Relaxed structures: Co5CuAl6

One point defect at a time was put into Co5CuAl6: Al vacancy (next to 6 Al, 6 Co and 2 Cu); Co vacancy (site 2 of 3). The perfect cell has 36 atoms. Its lattice was held, and the atoms relaxed.

A neutral Al vacancy (next to 6 Al, 6 Co and 2 Cu) in Co5CuAl6 (Cmmm), 36-atom cell, spin-polarized, relaxed in PBEsol (doubtful: the result may have an error that comes from the set-up or the analysis):
35
Lattice="-4.0409 0 5.6371 2.0204 -6.0673 5.6371 2.0204 6.0673 5.6371" pbc="T T T"
Cu 0.141 0 2.718
Al -0.002 -2.034 4.242
Al -0.002 2.034 4.242
Al -1.984 0 4.282
Co -2.019 -1.991 5.632
Co -4.019 0 5.64
Co -2.019 1.991 5.632
Co 2.015 -1.998 5.657
Co -0.026 0 5.696
Co 2.015 1.998 5.657
Al 2.039 -4.018 7.019
Al -0.02 -2.06 7.033
Al -0.02 2.06 7.033
Al 2.039 4.018 7.019
Al 2.004 0 7.052
Co 0.005 -4.061 8.446
Cu -0.151 0 8.389
Co 0.005 4.061 8.446
Co -2.023 -1.967 8.46
Co 2.018 -2.021 8.461
Co -2.023 1.967 8.46
Co 2.018 2.021 8.461
Al -2.015 -3.991 9.87
Al -0.005 -2.06 9.882
Al -2.05 0 9.942
Al 2.009 0 9.882
Al -0.005 2.06 9.882
Al -2.015 3.991 9.87
Co 2.021 -1.999 11.267
Co -0.002 0 11.287
Co 2.021 1.999 11.267
Al 0.001 -2.076 12.676
Al 2.047 0 12.657
Al 0.001 2.076 12.676
Cu 0.023 0 14.099

A neutral Co vacancy (site 2 of 3) in Co5CuAl6 (Cmmm), 36-atom cell, spin-polarized, relaxed in PBEsol:
35
Lattice="-4.0409 0 5.6371 2.0204 -6.0673 5.6371 2.0204 6.0673 5.6371" pbc="T T T"
Cu 0 -0.037 2.819
Al 0 2.055 4.227
Al -0.071 -2.052 4.3
Al -2.016 -0.101 4.301
Co 1.996 -6.036 5.628
Co 0.024 0.031 5.646
Co -2.02 1.96 5.637
Co 2.002 1.98 5.631
Co 2 -1.998 5.673
Al 2.02 -4.013 7.048
Al -0.067 -2.054 7.019
Al -2.025 -0.101 6.973
Al 2.024 0.012 7.034
Al 0.005 2.063 7.021
Al 2.091 4.015 6.974
Co 0.02 4.063 8.37
Co -0.017 -4.067 8.459
Co -2.041 -2.004 8.541
Co 2.02 -2.001 8.456
Cu -0.025 0.013 8.457
Co -2.003 2 8.453
Co 2.02 2.045 8.456
Al -2.026 -4.004 9.89
Al -0.003 -2.067 9.888
Al -2.024 0 9.907
Al 2.017 0.012 9.878
Al 0.004 2.134 9.914
Al -1.953 4.013 9.892
Co 2.041 -1.998 11.238
Co 0 0.016 11.274
Co 2.039 1.98 11.28
Al 2.024 0 12.641
Al -0.004 2.134 12.635
Al 0.003 -2.067 12.66
Cu 0.025 0.013 14.091
